Sc3Ag3VTe8 (R-3m)

Sc3Ag3VTe8 was derived from Sc3Ag3MnSe8 (R-3m) by replacing Mn by V, then replacing Se by Te.

How was it computed?
Structure relaxed by PBEsol in our DFT code. Relaxed separately: the hybrid HSE06 (our DFT code) and the machine-learned potential PET-OMat-S.

Computing times, on virtual CPUs of a shared AMD EPYC server
Method | k-points | One run
PBEsol (our DFT code) | 5×5×5 | 78 s on 2 CPUs
r2SCAN (GPAW) | 5×5×5 | not given
HSE06 (our DFT code) | 5×5×5 | 86 s on 16 CPUs
HISS (our DFT code) | 5×5×5 | 92 s on 16 CPUs
PET-OMat-S | n/a | 2.2 s on 1 CPU
PBEsol+DMFT (w2dynamics) | 6×6×6 | not given
One run is the wall time to compute the 15-atom cell from scratch, at fixed geometry with those k-points, plus any analysis of its bands, orbitals and charges, which differs between methods. DMFT's k-points and times are for primitive cells, which can have fewer atoms, and one run covers its bands and all the iterations of its loop.

A machine-learned potential finds that this structure, once disturbed, distorts and gains at least 51 meV per atom. HSE06 tends to make a metal's bands too wide and its moments too large, so a GGA is often nearer to measurement. The density of states is a broadened average over interpolated bands, and can be 20% or more from the value at the Fermi level itself. The spins were started parallel, and another order may lie lower.

What does the calculation predict?
Property | Method and value
Formation energy (eV/atom) | PBEsol gives −0.584, HSE06 gives −0.840, PET-OMat-S gives −0.610
Spin moment per atom (μB) | PBEsol gives 0.11, HSE06 gives 0.12
Volume per atom (Å³) | PBEsol gives 26.27, HSE06 gives 27.79, PET-OMat-S gives 27.96
Bulk modulus (GPa) | PET-OMat-S gives 44
Density of states within 0.4 eV of E_F (states/eV per atom) | PBEsol gives 0.41, HSE06 gives 0.23
Highest phonon at Γ (cm⁻¹) | PBEsol gives 234, PET-OMat-S gives 211

It has no band gap in PBEsol, and the states at the Fermi level are mainly V d and Te p. It has none in HSE06 or HISS either. r2SCAN-L in the program VASP has no result, as it failed a test of convergence. Dynamical mean-field theory (PBEsol+DMFT in w2dynamics; U = 4.9 eV and J = 0.64 eV on V d; a static U of 2 eV on Te p) describes the paramagnet at 600 K. Such results depend on U and J, and some true Mott insulators stay metals. The paramagnet is a metal whose carriers scatter strongly off the large moments of V, so no mass enhancement is given. It has unscreened d moments of up to 2.2 μB.

What is known of its stability?
At 0 K, PBEsol finds it unstable, with imaginary vibration at the zone centre (down to 27i cm⁻¹).

Where are the atoms?
Trigonal, R-3m (No. 166, hexagonal axes), with a = 7.978 Å, c = 21.443 Å
Sc 9e (0, 1/2, 0)
V 3a (0, 0, 0)
Te 6c (0, 0, 0.2523), 18h (0.1590, 0.3180, 0.0787)
Ag 9d (0, 1/2, 1/2)